Relaxed structures: Na2CdSnCl6

In Na2CdSnCl6, every Cd atom was replaced by Mg, Cu, Zn or Hg. Each began in the structure of Na2CdSnCl6, and the atoms and the lattice relaxed within its symmetry.

Na2CdSnCl6 (R3), relaxed in PBEsol (GPAW):
{"group": "R3", "cell": {"a": 6.932, "c": 18.56}, "sites": [["Cd", "3a", 0, 0, 0.3035], ["Cl", "9b", 0.0054, 0.3651, 0.5676], ["Cl", "9b", 0.0066, 0.7088, 0.3961], ["Na", "3a", 0, 0, 0.0006], ["Na", "3a", 0, 0, 0.5044], ["Sn", "3a", 0, 0, 0.8013]]}

Na2CdSnCl6 (R3), relaxed in WC (SIESTA):
{"group": "R3", "cell": {"a": 6.988, "c": 18.247}, "sites": [["Cd", "3a", 0, 0, 0.6988], ["Cl", "9b", 0.0353, 0.3428, 0.7659], ["Cl", "9b", 0.0442, 0.6683, 0.2702], ["Na", "3a", 0, 0, 0.4934], ["Na", "3a", 0, 0, 0.9974], ["Sn", "3a", 0, 0, 0.2014]]}

Na2MgSnCl6 (R3), relaxed in WC (SIESTA):
{"group": "R3", "cell": {"a": 6.92, "c": 18.073}, "sites": [["Cl", "9b", 0.0047, 0.7171, 0.3942], ["Cl", "9b", 0.0394, 0.3373, 0.9009], ["Mg", "3a", 0, 0, 0.3043], ["Na", "3a", 0, 0, 0.0018], ["Na", "3a", 0, 0, 0.5102], ["Sn", "3a", 0, 0, 0.799]]}

Na2CuSnCl6 (R3), unstable to distortion according to a learned potential, relaxed in PBEsol (GPAW):
{"group": "R3", "cell": {"a": 6.746, "c": 17.82}, "sites": [["Cl", "9b", 0.0224, 0.6194, 0.0573], ["Cl", "9b", 0.0598, 0.3412, 0.8989], ["Cu", "3a", 0, 0, 0.3061], ["Na", "3a", 0, 0, 0.0095], ["Na", "3a", 0, 0, 0.5105], ["Sn", "3a", 0, 0, 0.806]]}

Na2CuSnCl6 (R3), unstable to distortion according to a learned potential, relaxed in WC (SIESTA):
{"group": "R3", "cell": {"a": 6.803, "c": 17.696}, "sites": [["Cl", "9b", 0.007, 0.392, 0.4341], ["Cl", "9b", 0.0712, 0.7115, 0.2766], ["Cu", "3a", 0, 0, 0.6951], ["Na", "3a", 0, 0, 0.4884], ["Na", "3a", 0, 0, 0.9887], ["Sn", "3a", 0, 0, 0.195]]}

Na2ZnSnCl6 (R3), unstable to distortion according to a learned potential, relaxed in PBEsol (GPAW):
{"group": "R3", "cell": {"a": 6.814, "c": 18.161}, "sites": [["Cl", "9b", 0.0152, 0.3797, 0.4303], ["Cl", "9b", 0.0558, 0.6839, 0.2742], ["Na", "3a", 0, 0, 0.4916], ["Na", "3a", 0, 0, 0.9984], ["Sn", "3a", 0, 0, 0.1993], ["Zn", "3a", 0, 0, 0.6965]]}

Na2ZnSnCl6 (R3), unstable to distortion according to a learned potential, relaxed in WC (SIESTA):
{"group": "R3", "cell": {"a": 6.866, "c": 17.903}, "sites": [["Cl", "9b", 0.013, 0.7239, 0.3923], ["Cl", "9b", 0.0484, 0.3469, 0.9017], ["Na", "3a", 0, 0, 0.0034], ["Na", "3a", 0, 0, 0.511], ["Sn", "3a", 0, 0, 0.8002], ["Zn", "3a", 0, 0, 0.3041]]}

Na2HgSnCl6 (R3), unstable to distortion according to a learned potential, relaxed in PBEsol (GPAW):
{"group": "R3", "cell": {"a": 6.965, "c": 18.706}, "sites": [["Cl", "9b", 0.0322, 0.3459, 0.7659], ["Cl", "9b", 0.0397, 0.675, 0.2695], ["Hg", "3a", 0, 0, 0.6985], ["Na", "3a", 0, 0, 0.4978], ["Na", "3a", 0, 0, 0.9986], ["Sn", "3a", 0, 0, 0.1985]]}

Na2HgSnCl6 (R3), unstable to distortion according to a learned potential, relaxed in WC (SIESTA):
{"group": "R3", "cell": {"a": 6.982, "c": 18.448}, "sites": [["Cl", "9b", 0.0021, 0.7071, 0.3971], ["Cl", "9b", 0.0111, 0.3676, 0.5669], ["Hg", "3a", 0, 0, 0.3025], ["Na", "3a", 0, 0, 0.0009], ["Na", "3a", 0, 0, 0.5052], ["Sn", "3a", 0, 0, 0.8]]}

Na2ZnSnCl6 (R3), held on the lattice of Na2CdSnCl6, relaxed in PBEsol (GPAW):
{"group": "R3", "cell": {"a": 6.932, "c": 18.561}, "sites": [["Cl", "9b", 0.0269, 0.7289, 0.3924], ["Cl", "9b", 0.0517, 0.3486, 0.9043], ["Na", "3a", 0, 0, 0.0022], ["Na", "3a", 0, 0, 0.5085], ["Sn", "3a", 0, 0, 0.799], ["Zn", "3a", 0, 0, 0.3009]]}

Na2ZnSnCl6 (R3), held on the lattice of Na2CdSnCl6, relaxed in WC (SIESTA):
{"group": "R3", "cell": {"a": 6.988, "c": 18.246}, "sites": [["Cl", "9b", 0.0132, 0.3883, 0.4312], ["Cl", "9b", 0.0646, 0.6895, 0.2752], ["Na", "3a", 0, 0, 0.4893], ["Na", "3a", 0, 0, 0.9951], ["Sn", "3a", 0, 0, 0.1994], ["Zn", "3a", 0, 0, 0.6964]]}
